Relaxed structures: Sn2S3Te

One point defect at a time was put into Sn2S3Te: S vacancy (site 4 of 6); S vacancy (site 5 of 6). The perfect cell has 48 atoms. Its lattice was held, and the atoms relaxed.

Sn2S3Te (P3m1), relaxed in r2SCAN+D3(BJ):
{"group": "P3m1", "cell": {"a": 3.753, "c": 24.86}, "sites": [["S", "1a", 0, 0, 0.3823], ["S", "1b", "1/3", "2/3", 0.0005], ["S", "1b", "1/3", "2/3", 0.2671], ["S", "1b", "1/3", "2/3", 0.5023], ["S", "1b", "1/3", "2/3", 0.7364], ["S", "1c", "2/3", "1/3", 0.6173], ["Sn", "1a", 0, 0, 0.0588], ["Sn", "1a", 0, 0, 0.5599], ["Sn", "1c", "2/3", "1/3", 0.3251], ["Sn", "1c", "2/3", "1/3", 0.7941], ["Te", "1a", 0, 0, 0.8707], ["Te", "1c", "2/3", "1/3", 0.1354]]}

Sn2S3Te (P3m1), relaxed in rVV10:
{"group": "P3m1", "cell": {"a": 3.83, "c": 24.567}, "sites": [["S", "1a", 0, 0, 0.3866], ["S", "1b", "1/3", "2/3", 0.619], ["S", "1c", "2/3", "1/3", 0.2671], ["S", "1c", "2/3", "1/3", 0.4998], ["S", "1c", "2/3", "1/3", 0.7308], ["S", "1c", "2/3", "1/3", 0.9981], ["Sn", "1a", 0, 0, 0.0585], ["Sn", "1a", 0, 0, 0.5595], ["Sn", "1b", "1/3", "2/3", 0.3275], ["Sn", "1b", "1/3", "2/3", 0.7903], ["Te", "1a", 0, 0, 0.8727], ["Te", "1b", "1/3", "2/3", 0.1399]]}

A neutral S vacancy (site 4 of 6) in Sn2S3Te (P3m1), 48-atom cell, relaxed in r2SCAN+D3(BJ):
47
Lattice="7.5062 0 0 -3.7531 -6.5006 0 0 0 -24.8604" pbc="T T T"
Sn -1.849 -5.434 -23.419
Sn 1.905 -5.434 -23.417
Sn 0.028 -2.184 -23.419
Sn 3.781 -2.184 -23.416
Te 0.023 -4.348 -21.513
Te 3.777 -4.348 -21.512
Te 1.9 -1.098 -21.513
Te 5.654 -1.098 -21.512
S 3.666 -6.451 -18.238
S -0.088 -6.447 -18.241
S 1.785 -3.202 -18.241
S 5.539 -3.199 -18.241
Sn -0.089 -4.283 -16.798
Sn 3.662 -4.281 -16.796
Sn 1.786 -1.032 -16.798
Sn 5.538 -1.033 -16.796
S -1.963 -5.359 -15.374
S 1.787 -5.367 -15.37
S -0.094 -2.122 -15.374
S 3.653 -2.11 -15.377
S 3.714 -6.479 -12.442
S 5.265 -3.041 -12.378
S -0.107 -6.428 -12.3
S 1.76 -3.195 -12.3
Sn -1.94 -5.189 -11.191
Sn -0.23 -2.228 -11.191
Sn 1.822 -5.387 -10.92
Sn 3.551 -2.051 -10.343
S 3.868 -4.607 -9.472
S -0.082 -4.287 -9.547
S 5.923 -1.048 -9.472
S -1.751 -3.324 -6.586
S 2.024 -3.321 -6.593
S 0.17 -0.099 -6.564
S 3.887 -0.094 -6.593
Sn 0.135 -4.413 -5.169
Sn 3.898 -4.418 -5.148
Sn 2.021 -1.168 -5.118
Sn 5.774 -1.168 -5.148
Te 2.006 -5.493 -3.259
Te -1.733 -5.486 -3.233
Te 0.131 -2.258 -3.233
Te 3.898 -2.251 -3.23
S -1.849 -3.267 -0.006
S 1.907 -3.269 -0.006
S 0.028 -0.017 -0.008
S 3.784 -0.019 -0.006

A neutral S vacancy (site 4 of 6) in Sn2S3Te (P3m1), 48-atom cell, relaxed in rVV10:
47
Lattice="7.6594 0 0 -3.8297 -6.6332 0 0 0 -24.5675" pbc="T T T"
Sn -1.885 -5.546 -23.156
Sn 1.946 -5.547 -23.154
Sn 0.03 -2.229 -23.156
Sn 3.859 -2.229 -23.151
Te 0.021 -4.435 -21.155
Te 3.852 -4.435 -21.155
Te 1.934 -1.118 -21.157
Te 5.766 -1.12 -21.155
S -0.095 -6.574 -18.024
S 3.734 -6.579 -18.02
S 1.815 -3.266 -18.024
S 5.643 -3.259 -18.023
Sn -0.098 -4.366 -16.54
Sn 3.73 -4.364 -16.536
Sn 5.644 -1.05 -16.536
Sn 1.816 -1.049 -16.543
S -2.008 -5.463 -15.089
S 1.816 -5.472 -15.077
S -0.103 -2.164 -15.089
S 3.712 -2.144 -15.087
S 3.774 -6.602 -12.358
S 5.376 -3.105 -12.28
S -0.127 -6.57 -12.197
S 1.795 -3.24 -12.197
Sn -1.991 -5.295 -11.074
Sn -0.24 -2.262 -11.074
Sn 1.847 -5.489 -10.8
Sn 3.627 -2.095 -10.183
S -0.081 -4.377 -9.392
S 3.943 -4.708 -9.311
S 6.048 -1.062 -9.311
S -1.794 -3.387 -6.651
S 2.092 -3.377 -6.657
S 3.97 -0.125 -6.657
S 0.214 -0.124 -6.6
Sn 0.149 -4.509 -5.242
Sn 3.992 -4.518 -5.175
Sn 5.908 -1.199 -5.175
Sn 2.082 -1.203 -5.11
Te 2.035 -5.598 -3.202
Te -1.748 -5.578 -3.148
Te 0.126 -2.331 -3.148
Te 3.999 -2.31 -3.134
S -1.887 -3.333 -0.068
S 1.949 -3.336 -0.071
S 0.03 -0.018 -0.075
S 3.863 -0.022 -0.071

A neutral S vacancy (site 5 of 6) in Sn2S3Te (P3m1), 48-atom cell, relaxed in r2SCAN+D3(BJ):
47
Lattice="7.5062 0 0 -3.7531 -6.5006 0 0 0 -24.8604" pbc="T T T"
S -0.012 -6.494 -24.823
S 3.74 -6.493 -24.823
S 1.865 -3.243 -24.823
S 5.617 -3.243 -24.823
Sn -1.89 -5.409 -23.374
Sn 1.863 -5.409 -23.374
Sn -0.014 -2.159 -23.374
Sn 3.739 -2.159 -23.373
Te -0.016 -4.324 -21.473
Te 3.736 -4.324 -21.474
Te 1.86 -1.074 -21.473
Te 5.612 -1.073 -21.474
S -0.119 -6.431 -18.183
S 3.632 -6.431 -18.2
S 1.756 -3.182 -18.183
S 5.519 -3.187 -18.197
Sn 3.638 -4.266 -16.759
Sn 5.513 -1.018 -16.759
Sn -0.124 -4.262 -16.73
Sn 1.756 -1.014 -16.745
S -2.021 -5.356 -15.32
S 1.766 -5.353 -15.312
S -0.125 -2.073 -15.32
S 3.646 -2.105 -15.331
S -1.838 -3.273 -12.356
S 1.714 -2.944 -12.437
S 3.407 -0.012 -12.437
Sn 2.026 -5.503 -11.571
Sn 3.76 -2.171 -10.982
Sn -1.695 -5.331 -10.713
Sn 0.016 -2.367 -10.713
S 3.814 -4.367 -9.612
S 5.689 -1.119 -9.612
S 0.314 -4.515 -9.527
S 1.871 -1.08 -9.463
S -1.779 -3.306 -6.554
S 1.974 -3.298 -6.551
S 3.843 -0.06 -6.551
S 0.085 -0.049 -6.549
Sn 0.091 -4.386 -5.118
Sn 3.846 -4.385 -5.114
Sn 1.964 -1.134 -5.115
Sn 5.72 -1.138 -5.114
Te -1.788 -5.467 -3.205
Te 1.96 -5.465 -3.205
Te 0.087 -2.218 -3.205
Te 3.838 -2.216 -3.206

A neutral S vacancy (site 5 of 6) in Sn2S3Te (P3m1), 48-atom cell, relaxed in rVV10:
47
Lattice="7.6594 0 0 -3.8297 -6.6332 0 0 0 -24.5675" pbc="T T T"
Sn -1.921 -5.524 -23.109
Sn 1.907 -5.523 -23.109
Sn -0.006 -2.207 -23.109
Sn 3.823 -2.207 -23.113
Te -0.016 -4.413 -21.108
Te 3.816 -4.411 -21.11
Te 1.902 -1.098 -21.108
Te 5.728 -1.1 -21.11
S -0.124 -6.56 -17.954
S 3.703 -6.56 -17.982
S 5.638 -3.255 -17.976
S 1.789 -3.245 -17.954
Sn 3.714 -4.352 -16.501
Sn -0.131 -4.347 -16.454
Sn 1.788 -1.032 -16.479
Sn 5.626 -1.04 -16.501
S -2.083 -5.469 -15.021
S 1.807 -5.466 -15.012
S 3.724 -2.15 -15.042
S -0.134 -2.095 -15.021
S 1.74 -2.975 -12.363
S 3.447 -0.02 -12.363
S -1.881 -3.336 -12.266
Sn 2.037 -5.598 -11.531
Sn 3.843 -2.219 -10.855
Sn -1.735 -5.443 -10.587
Sn 0.017 -2.409 -10.587
S 3.872 -4.479 -9.483
S 5.815 -1.113 -9.483
S 0.306 -4.599 -9.386
S 1.918 -1.108 -9.305
S -1.813 -3.376 -6.609
S 2.028 -3.368 -6.609
S 0.089 -0.051 -6.603
S 3.93 -0.072 -6.609
Sn 0.099 -4.479 -5.155
Sn 2.01 -1.16 -5.151
Sn 3.933 -4.477 -5.14
Sn 5.844 -1.167 -5.14
Te -1.823 -5.583 -3.126
Te 1.997 -5.575 -3.118
Te 0.094 -2.263 -3.126
Te 3.908 -2.256 -3.123
S -0.008 -6.63 -0.027
S 3.825 -6.63 -0.025
S 1.908 -3.311 -0.027
S 5.74 -3.314 -0.028
